Relaxed structures: Pd3Ni5Ge4

In Pd3Ni5Ge4, one Pd atom in 6 (site 1 of 3) was replaced by Cu, Zn or Pt. All runs used one cell of 24 atoms, in which the atoms and the lattice relaxed.

Pd3Ni5Ge4 (Pm), relaxed in HSEsol:
{"group": "Pm", "cell": {"a": 5.027, "b": 3.609, "c": 8.323, "beta": 91.21}, "sites": [["Ge", "1a", 0.2795, 0, 0.646], ["Ge", "1a", 0.7912, 0, 0.8844], ["Ge", "1b", 0.2207, 0.5, 0.1412], ["Ge", "1b", 0.7319, 0.5, 0.346], ["Ni", "1a", 0.4638, 0, 0.2619], ["Ni", "1a", 0.9489, 0, 0.2033], ["Ni", "1b", 0.0341, 0.5, 0.7696], ["Ni", "1b", 0.5419, 0.5, 0.7448], ["Ni", "1b", 0.6856, 0.5, 0.0527], ["Pd", "1a", 0.3015, 0, 0.9499], ["Pd", "1a", 0.7852, 0, 0.5501], ["Pd", "1b", 0.2158, 0.5, 0.4499]]}

Pd3Ni5Ge4 (Pm), relaxed in HSE06:
{"group": "Pm", "cell": {"a": 5.066, "b": 3.632, "c": 8.469, "beta": 91.4}, "sites": [["Ge", "1a", 0.2742, 0, 0.6477], ["Ge", "1a", 0.7876, 0, 0.8828], ["Ge", "1b", 0.2235, 0.5, 0.1424], ["Ge", "1b", 0.7364, 0.5, 0.3448], ["Ni", "1a", 0.4674, 0, 0.2594], ["Ni", "1a", 0.9528, 0, 0.2061], ["Ni", "1b", 0.0306, 0.5, 0.7683], ["Ni", "1b", 0.5381, 0.5, 0.7464], ["Ni", "1b", 0.6897, 0.5, 0.0518], ["Pd", "1a", 0.2978, 0, 0.9509], ["Pd", "1a", 0.7803, 0, 0.5484], ["Pd", "1b", 0.2217, 0.5, 0.451]]}

Cu substituting for Pd (site 1 of 3) in Pd3Ni5Ge4 (Pm), 1 in 6, relaxed in r2SCAN:
24
Lattice="5.0706 3.7058 0.0079 -5.0706 3.7058 -0.0079 0.02 -3.7058 8.2243" pbc="T T T"
Ni -1.477 1.853 0.349
Ni -1.716 5.559 0.49
Ge 1.011 1.853 1.088
Ge 1.154 5.559 1.258
Ni -0.326 -0.032 1.648
Ni -0.326 3.738 1.648
Ni 2.234 3.594 2.299
Ni -2.837 3.818 2.291
Ge -1.49 1.853 2.747
Ge 3.697 1.853 2.922
Cu 0.911 1.853 3.646
Pd -4.01 1.853 3.779
Pd -1.015 0.074 4.487
Pd -1.015 3.632 4.487
Ge 1.547 0.034 5.253
Ge 1.547 3.672 5.253
Ni 2.862 1.853 6.08
Ni -2.267 1.853 6.159
Ni 0.283 1.853 6.178
Ni 0.251 -1.853 6.443
Ge 4.092 -0.071 7.279
Ge -0.978 0.071 7.271
Pd -3.482 -0.085 7.814
Pd 1.589 0.085 7.822

Cu substituting for Pd (site 1 of 3) in Pd3Ni5Ge4 (Pm), 1 in 6, relaxed in PBEsol:
24
Lattice="5.0804 3.7537 0.0111 -5.0804 3.7537 -0.0111 0.0255 -3.7537 7.9555" pbc="T T T"
Ni -1.513 1.877 0.342
Ni -1.732 5.631 0.487
Ge 0.988 1.877 0.968
Ge 1.092 5.631 1.183
Ni -0.339 -0.021 1.59
Ni -0.339 3.774 1.59
Ni 2.21 3.648 2.293
Ni -2.871 3.86 2.282
Ge -1.552 1.877 2.702
Ge 3.656 1.877 2.882
Cu 0.839 1.877 3.469
Pd -4.073 1.877 3.676
Pd -0.962 0.079 4.362
Pd -0.962 3.674 4.362
Ge 1.598 0.065 5.003
Ge 1.598 3.688 5.003
Ni 2.909 1.877 5.823
Ni -2.27 1.877 5.903
Ni 0.321 1.877 6.002
Ni 0.279 -1.877 6.349
Ge -0.944 0.083 7.045
Ge 4.137 -0.083 7.056
Pd -3.422 -0.101 7.54
Pd 1.659 0.101 7.551

Cu substituting for Pd (site 1 of 3) in Pd3Ni5Ge4 (Pm), 1 in 6, relaxed in HSEsol:
24
Lattice="5.1187 3.7078 0.0179 -5.1187 3.7078 -0.0179 0.037 -3.7078 7.8358" pbc="T T T"
Ni -1.527 1.854 0.372
Ni -1.749 5.562 0.463
Ge 1.022 1.854 0.931
Ge 1.135 5.562 1.172
Ni -0.304 -0.022 1.541
Ni -0.304 3.73 1.541
Ni 2.258 3.595 2.291
Ni -2.861 3.821 2.273
Ge -1.567 1.854 2.682
Ge 3.722 1.854 2.817
Cu 0.822 1.854 3.397
Pd -4.112 1.854 3.618
Pd -0.965 0.072 4.306
Pd -0.965 3.636 4.306
Ge 1.603 0.074 4.922
Ge 1.603 3.634 4.922
Ni 2.921 1.854 5.716
Ni -2.313 1.854 5.776
Ni 0.306 1.854 5.938
Ni 0.266 -1.854 6.314
Ge -0.965 0.076 6.941
Ge 4.153 -0.076 6.958
Pd -3.426 -0.111 7.408
Pd 1.692 0.111 7.426

Cu substituting for Pd (site 1 of 3) in Pd3Ni5Ge4 (Pm), 1 in 6, relaxed in HSE06:
24
Lattice="5.0799 3.6486 0.0051 -5.0799 3.6486 -0.0051 0.0152 -3.6486 8.3415" pbc="T T T"
Ni -1.455 1.824 0.375
Ni -1.646 5.473 0.466
Ge 1.057 1.824 1.078
Ge 1.162 5.473 1.292
Ni -0.28 -0.01 1.739
Ni -0.28 3.658 1.739
Ni 2.281 3.527 2.274
Ni -2.799 3.771 2.269
Ge -1.482 1.824 2.787
Ge 3.736 1.824 2.958
Cu 0.959 1.824 3.706
Pd -3.976 1.824 3.821
Pd -1.043 0.075 4.546
Pd -1.043 3.573 4.546
Ge 1.492 0.015 5.378
Ge 1.492 3.634 5.378
Ni 2.82 1.824 6.147
Ni -2.305 1.824 6.254
Ni 0.237 1.824 6.282
Ni 0.218 -1.824 6.503
Ge -1.033 0.048 7.339
Ge 4.047 -0.048 7.344
Pd -3.528 -0.097 7.936
Pd 1.552 0.097 7.941

Zn substituting for Pd (site 1 of 3) in Pd3Ni5Ge4 (Pm), 1 in 6, relaxed in r2SCAN:
24
Lattice="5.0641 3.6927 0.0529 -5.0641 3.6927 -0.0529 0.0956 -3.6927 8.3658" pbc="T T T"
Ni -1.398 1.846 0.315
Ni -1.674 5.539 0.487
Ge 1.002 1.846 0.906
Ge 1.064 5.539 1.394
Ni -0.343 0.017 1.716
Ni -0.343 3.676 1.716
Ni 2.187 3.493 2.324
Ni -2.877 3.893 2.271
Ge -1.622 1.846 2.691
Ge 3.733 1.846 3.019
Zn 0.848 1.846 3.661
Pd -3.952 1.846 3.885
Pd -0.998 0.113 4.492
Pd -0.998 3.58 4.492
Ge 1.641 -0.001 5.458
Ge 1.641 3.693 5.458
Ni 0.376 1.846 6.181
Ni 3.004 1.846 6.22
Ni -2.155 1.846 6.312
Ni 0.406 -1.846 6.674
Ge -0.882 0.08 7.349
Ge 4.182 -0.08 7.402
Pd -3.379 -0.207 7.958
Pd 1.685 0.207 8.011

Zn substituting for Pd (site 1 of 3) in Pd3Ni5Ge4 (Pm), 1 in 6, relaxed in PBEsol:
24
Lattice="5.0452 3.7117 0.0442 -5.0452 3.7117 -0.0442 0.0825 -3.7117 8.2132" pbc="T T T"
Ni -1.437 1.856 0.309
Ni -1.695 5.568 0.504
Ge 0.972 1.856 0.893
Ge 1.023 5.568 1.313
Ni -0.364 0.012 1.67
Ni -0.364 3.699 1.67
Ni 2.156 3.541 2.315
Ni -2.889 3.882 2.271
Ge -1.631 1.856 2.679
Ge 3.672 1.856 2.988
Zn 0.837 1.856 3.594
Pd -3.987 1.856 3.802
Pd -0.961 0.111 4.427
Pd -0.961 3.601 4.427
Ge 1.648 0.001 5.313
Ge 1.648 3.71 5.313
Ni 0.396 1.856 6.098
Ni 2.995 1.856 6.067
Ni -2.14 1.856 6.17
Ni 0.4 -1.856 6.558
Ge -0.865 0.088 7.238
Ge 4.18 -0.088 7.282
Pd -3.345 -0.18 7.807
Pd 1.7 0.18 7.851

Zn substituting for Pd (site 1 of 3) in Pd3Ni5Ge4 (Pm), 1 in 6, relaxed in HSEsol:
24
Lattice="5.0335 3.6156 0.0605 -5.0335 3.6156 -0.0605 0.1079 -3.6156 8.3291" pbc="T T T"
Ni -1.37 1.808 0.337
Ni -1.587 5.423 0.454
Ge 1.04 1.808 0.864
Ge 1.066 5.423 1.408
Ni -0.289 0.045 1.766
Ni -0.289 3.57 1.766
Ni -2.813 3.828 2.227
Ni 2.221 3.404 2.288
Ge -1.604 1.808 2.688
Ge 3.739 1.808 3.019
Zn 0.87 1.808 3.641
Pd -3.901 1.808 3.852
Pd -1 0.115 4.48
Pd -1 3.5 4.48
Ge 1.604 -0.006 5.461
Ge 1.604 3.622 5.461
Ni 0.338 1.808 6.165
Ni 2.961 1.808 6.162
Ni -2.179 1.808 6.292
Ni 0.382 -1.808 6.628
Ge 4.124 -0.059 7.34
Ge -0.909 0.059 7.28
Pd -3.374 -0.228 7.916
Pd 1.66 0.228 7.976

Zn substituting for Pd (site 1 of 3) in Pd3Ni5Ge4 (Pm), 1 in 6, relaxed in HSE06:
24
Lattice="5.086 3.6346 0.0672 -5.086 3.6346 -0.0672 0.1185 -3.6346 8.4699" pbc="T T T"
Ni -1.359 1.817 0.344
Ni -1.565 5.452 0.442
Ge 1.074 1.817 0.866
Ge 1.094 5.452 1.453
Ni -0.266 0.057 1.826
Ni -0.266 3.577 1.826
Ni -2.817 3.863 2.237
Ni 2.269 3.406 2.304
Ge -1.615 1.817 2.724
Ge 3.801 1.817 3.074
Zn 0.891 1.817 3.703
Pd -3.918 1.817 3.919
Pd -1.027 0.121 4.548
Pd -1.027 3.514 4.548
Ge 1.611 -0.009 5.575
Ge 1.611 3.644 5.575
Ni 0.327 1.817 6.26
Ni 2.984 1.817 6.27
Ni -2.213 1.817 6.412
Ni 0.38 -1.817 6.731
Ge 4.152 -0.051 7.45
Ge -0.934 0.051 7.382
Pd -3.424 -0.245 8.051
Pd 1.662 0.245 8.118

Pt substituting for Pd (site 1 of 3) in Pd3Ni5Ge4 (Pm), 1 in 6, relaxed in r2SCAN:
24
Lattice="5.079 3.6862 -0.0371 -5.079 3.6862 0.0371 -0.0503 -3.6862 8.3542" pbc="T T T"
Ni -1.641 1.843 0.477
Ni -1.64 5.529 0.455
Ge 1.094 1.843 1.174
Ge 1.1 5.529 1.174
Ni -0.309 -0.008 1.633
Ni -0.309 3.695 1.633
Ni -2.763 3.684 2.239
Ni 2.316 3.689 2.202
Ge -1.385 1.843 2.909
Ge 3.679 1.843 2.863
Pt 1.048 1.843 3.749
Pd -4.031 1.843 3.787
Pd -1.094 -0.006 4.622
Pd -1.094 3.692 4.622
Ge 1.443 0.002 5.363
Ge 1.443 3.685 5.363
Ni 2.751 1.843 6.228
Ni -2.34 1.843 6.251
Ni 0.164 -1.843 6.406
Ni 0.148 1.843 6.431
Ge -1.081 -0.006 7.421
Ge 3.998 0.006 7.383
Pd 1.489 0.001 7.915
Pd -3.59 -0.001 7.952

Pt substituting for Pd (site 1 of 3) in Pd3Ni5Ge4 (Pm), 1 in 6, relaxed in PBEsol:
24
Lattice="5.0685 3.7165 -0.0253 -5.0685 3.7165 0.0253 -0.032 -3.7165 8.1616" pbc="T T T"
Ni -1.623 5.575 0.439
Ni -1.627 1.858 0.456
Ge 1.056 1.858 1.098
Ge 1.061 5.575 1.096
Ni -0.318 -0.006 1.628
Ni -0.318 3.722 1.628
Ni -2.789 3.715 2.22
Ni 2.28 3.718 2.194
Ge 3.619 1.858 2.838
Ge -1.445 1.858 2.872
Pd -4.076 1.858 3.673
Pt 0.999 1.858 3.657
Pd -1.04 -0.006 4.524
Pd -1.04 3.722 4.524
Ge 1.489 -0.005 5.201
Ge 1.489 3.722 5.201
Ni 2.773 1.858 6.038
Ni -2.301 1.858 6.055
Ni 0.202 -1.858 6.312
Ni 0.188 1.858 6.341
Ge -1.035 -0.007 7.245
Ge 4.033 0.007 7.22
Pd 1.554 -0.001 7.727
Pd -3.515 0.001 7.752
